Relaxed structures: Al2NP

Biaxial strain was applied to Al2NP in the (0001) plane. Positive strain is tensile. Indices refer to the conventional cell of the ordered crystal (R3m). The atoms and the rest of the lattice relaxed, so that the only stress is the imposed one.

Al2NP (R3m), relaxed in N12 (VASP):
{"group": "R3m", "cell": {"a": 3.394, "c": 17.23}, "sites": [["Al", "3a", 0, 0, 0.0165], ["Al", "3a", 0, 0, 0.4869], ["N", "3a", 0, 0, 0.1252], ["P", "3a", 0, 0, 0.6214]]}

Al2NP (R3m), relaxed in rSCAN (VASP):
{"group": "R3m", "cell": {"a": 3.454, "c": 17.338}, "sites": [["Al", "3a", 0, 0, 0.512], ["Al", "3a", 0, 0, 0.9849], ["N", "3a", 0, 0, 0.8757], ["P", "3a", 0, 0, 0.3774]]}

Al2NP (R3m), relaxed in HSEsol (VASP):
{"group": "R3m", "cell": {"a": 3.436, "c": 17.281}, "sites": [["Al", "3a", 0, 0, 0.5121], ["Al", "3a", 0, 0, 0.9848], ["N", "3a", 0, 0, 0.8756], ["P", "3a", 0, 0, 0.3775]]}

Al2NP (R3m), -1.5% biaxial strain in the (0001) plane, relaxed in r2SCAN (VASP):
{"group": "R3m", "cell": {"a": 3.406, "c": 17.46}, "sites": [["Al", "3a", 0, 0, 0.5117], ["Al", "3a", 0, 0, 0.9844], ["N", "3a", 0, 0, 0.8758], ["P", "3a", 0, 0, 0.3781]]}

Al2NP (R3m), -1.5% biaxial strain in the (0001) plane, relaxed in N12 (VASP):
{"group": "R3m", "cell": {"a": 3.344, "c": 17.356}, "sites": [["Al", "3a", 0, 0, 0.0171], ["Al", "3a", 0, 0, 0.4872], ["N", "3a", 0, 0, 0.1251], ["P", "3a", 0, 0, 0.6206]]}

Al2NP (R3m), -1.5% biaxial strain in the (0001) plane, relaxed in LDA (Quantum ESPRESSO):
{"group": "R3m", "cell": {"a": 3.368, "c": 17.459}, "sites": [["Al", "3a", 0, 0, 0.5122], ["Al", "3a", 0, 0, 0.9835], ["N", "3a", 0, 0, 0.8753], ["P", "3a", 0, 0, 0.379]]}

Al2NP (R3m), -1.5% biaxial strain in the (0001) plane, relaxed in rSCAN (VASP):
{"group": "R3m", "cell": {"a": 3.402, "c": 17.442}, "sites": [["Al", "3a", 0, 0, 0.0156], ["Al", "3a", 0, 0, 0.4882], ["N", "3a", 0, 0, 0.1242], ["P", "3a", 0, 0, 0.6219]]}

Al2NP (R3m), -1.5% biaxial strain in the (0001) plane, relaxed in HSE06 (VASP):
{"group": "R3m", "cell": {"a": 3.403, "c": 17.44}, "sites": [["Al", "3a", 0, 0, 0.5117], ["Al", "3a", 0, 0, 0.9845], ["N", "3a", 0, 0, 0.8758], ["P", "3a", 0, 0, 0.378]]}

Al2NP (R3m), -1.5% biaxial strain in the (0001) plane, relaxed in HSEsol (VASP):
{"group": "R3m", "cell": {"a": 3.385, "c": 17.391}, "sites": [["Al", "3a", 0, 0, 0.5118], ["Al", "3a", 0, 0, 0.9842], ["N", "3a", 0, 0, 0.8757], ["P", "3a", 0, 0, 0.3783]]}

Al2NP (R3m), -3% biaxial strain in the (0001) plane, relaxed in r2SCAN (VASP):
{"group": "R3m", "cell": {"a": 3.354, "c": 17.596}, "sites": [["Al", "3a", 0, 0, 0.0165], ["Al", "3a", 0, 0, 0.4884], ["N", "3a", 0, 0, 0.1241], ["P", "3a", 0, 0, 0.621]]}

Al2NP (R3m), -3% biaxial strain in the (0001) plane, relaxed in N12 (VASP):
{"group": "R3m", "cell": {"a": 3.293, "c": 17.544}, "sites": [["Al", "3a", 0, 0, 0.5128], ["Al", "3a", 0, 0, 0.9817], ["N", "3a", 0, 0, 0.8749], ["P", "3a", 0, 0, 0.3807]]}

Al2NP (R3m), -3% biaxial strain in the (0001) plane, relaxed in LDA (Quantum ESPRESSO):
{"group": "R3m", "cell": {"a": 3.316, "c": 17.625}, "sites": [["Al", "3a", 0, 0, 0.5121], ["Al", "3a", 0, 0, 0.9824], ["N", "3a", 0, 0, 0.8754], ["P", "3a", 0, 0, 0.38]]}

Al2NP (R3m), -3% biaxial strain in the (0001) plane, relaxed in rSCAN (VASP):
{"group": "R3m", "cell": {"a": 3.35, "c": 17.578}, "sites": [["Al", "3a", 0, 0, 0.5117], ["Al", "3a", 0, 0, 0.9835], ["N", "3a", 0, 0, 0.8758], ["P", "3a", 0, 0, 0.379]]}

Al2NP (R3m), -3% biaxial strain in the (0001) plane, relaxed in HSE06 (VASP):
{"group": "R3m", "cell": {"a": 3.351, "c": 17.593}, "sites": [["Al", "3a", 0, 0, 0.0165], ["Al", "3a", 0, 0, 0.4883], ["N", "3a", 0, 0, 0.1241], ["P", "3a", 0, 0, 0.621]]}

Al2NP (R3m), -3% biaxial strain in the (0001) plane, relaxed in HSEsol (VASP):
{"group": "R3m", "cell": {"a": 3.333, "c": 17.544}, "sites": [["Al", "3a", 0, 0, 0.5118], ["Al", "3a", 0, 0, 0.9833], ["N", "3a", 0, 0, 0.8758], ["P", "3a", 0, 0, 0.3792]]}

Al2NP (R3m), -4.5% biaxial strain in the (0001) plane, relaxed in r2SCAN (VASP):
{"group": "R3m", "cell": {"a": 3.302, "c": 17.717}, "sites": [["Al", "3a", 0, 0, 0.0171], ["Al", "3a", 0, 0, 0.4887], ["N", "3a", 0, 0, 0.124], ["P", "3a", 0, 0, 0.6202]]}

Al2NP (R3m), -4.5% biaxial strain in the (0001) plane, relaxed in PBEsol (VASP):
{"group": "R3m", "cell": {"a": 3.292, "c": 17.93}, "sites": [["Al", "3a", 0, 0, 0.5121], ["Al", "3a", 0, 0, 0.9813], ["N", "3a", 0, 0, 0.8756], ["P", "3a", 0, 0, 0.3811]]}

Al2NP (R3m), -4.5% biaxial strain in the (0001) plane, relaxed in N12 (VASP):
{"group": "R3m", "cell": {"a": 3.242, "c": 17.773}, "sites": [["Al", "3a", 0, 0, 0.5127], ["Al", "3a", 0, 0, 0.9803], ["N", "3a", 0, 0, 0.875], ["P", "3a", 0, 0, 0.3819]]}

Al2NP (R3m), -4.5% biaxial strain in the (0001) plane, relaxed in LDA (Quantum ESPRESSO):
{"group": "R3m", "cell": {"a": 3.265, "c": 17.824}, "sites": [["Al", "3a", 0, 0, 0.512], ["Al", "3a", 0, 0, 0.9813], ["N", "3a", 0, 0, 0.8756], ["P", "3a", 0, 0, 0.3811]]}

Al2NP (R3m), -4.5% biaxial strain in the (0001) plane, relaxed in rSCAN (VASP):
{"group": "R3m", "cell": {"a": 3.299, "c": 17.696}, "sites": [["Al", "3a", 0, 0, 0.0172], ["Al", "3a", 0, 0, 0.4886], ["N", "3a", 0, 0, 0.124], ["P", "3a", 0, 0, 0.6202]]}

Al2NP (R3m), -4.5% biaxial strain in the (0001) plane, relaxed in HSE06 (VASP):
{"group": "R3m", "cell": {"a": 3.299, "c": 17.675}, "sites": [["Al", "3a", 0, 0, 0.0167], ["Al", "3a", 0, 0, 0.4889], ["N", "3a", 0, 0, 0.1239], ["P", "3a", 0, 0, 0.6206]]}

Al2NP (R3m), -4.5% biaxial strain in the (0001) plane, other dimensions held, relaxed in r2SCAN (VASP):
{"group": "R3m", "cell": {"a": 3.302, "c": 17.356}, "sites": [["Al", "3a", 0, 0, 0.0169], ["Al", "3a", 0, 0, 0.4882], ["N", "3a", 0, 0, 0.1246], ["P", "3a", 0, 0, 0.6203]]}

Al2NP (R3m), -4.5% biaxial strain in the (0001) plane, other dimensions held, relaxed in PBEsol (VASP):
{"group": "R3m", "cell": {"a": 3.292, "c": 17.43}, "sites": [["Al", "3a", 0, 0, 0.5125], ["Al", "3a", 0, 0, 0.982], ["N", "3a", 0, 0, 0.8747], ["P", "3a", 0, 0, 0.3809]]}

Al2NP (R3m), -4.5% biaxial strain in the (0001) plane, other dimensions held, relaxed in N12 (VASP):
{"group": "R3m", "cell": {"a": 3.242, "c": 17.227}, "sites": [["Al", "3a", 0, 0, 0.513], ["Al", "3a", 0, 0, 0.9814], ["N", "3a", 0, 0, 0.8743], ["P", "3a", 0, 0, 0.3813]]}

Al2NP (R3m), -4.5% biaxial strain in the (0001) plane, other dimensions held, relaxed in LDA (Quantum ESPRESSO):
{"group": "R3m", "cell": {"a": 3.265, "c": 17.326}, "sites": [["Al", "3a", 0, 0, 0.5124], ["Al", "3a", 0, 0, 0.982], ["N", "3a", 0, 0, 0.8748], ["P", "3a", 0, 0, 0.3809]]}

Al2NP (R3m), -4.5% biaxial strain in the (0001) plane, other dimensions held, relaxed in rSCAN (VASP):
{"group": "R3m", "cell": {"a": 3.299, "c": 17.336}, "sites": [["Al", "3a", 0, 0, 0.017], ["Al", "3a", 0, 0, 0.4881], ["N", "3a", 0, 0, 0.1247], ["P", "3a", 0, 0, 0.6202]]}

Al2NP (R3m), -4.5% biaxial strain in the (0001) plane, other dimensions held, relaxed in HSE06 (VASP):
{"group": "R3m", "cell": {"a": 3.299, "c": 17.339}, "sites": [["Al", "3a", 0, 0, 0.0167], ["Al", "3a", 0, 0, 0.4883], ["N", "3a", 0, 0, 0.1246], ["P", "3a", 0, 0, 0.6204]]}

Al2NP (R3m), -4.5% biaxial strain in the (0001) plane, other dimensions held, relaxed in HSEsol (VASP):
{"group": "R3m", "cell": {"a": 3.282, "c": 17.285}, "sites": [["Al", "3a", 0, 0, 0.0168], ["Al", "3a", 0, 0, 0.4883], ["N", "3a", 0, 0, 0.1246], ["P", "3a", 0, 0, 0.6204]]}
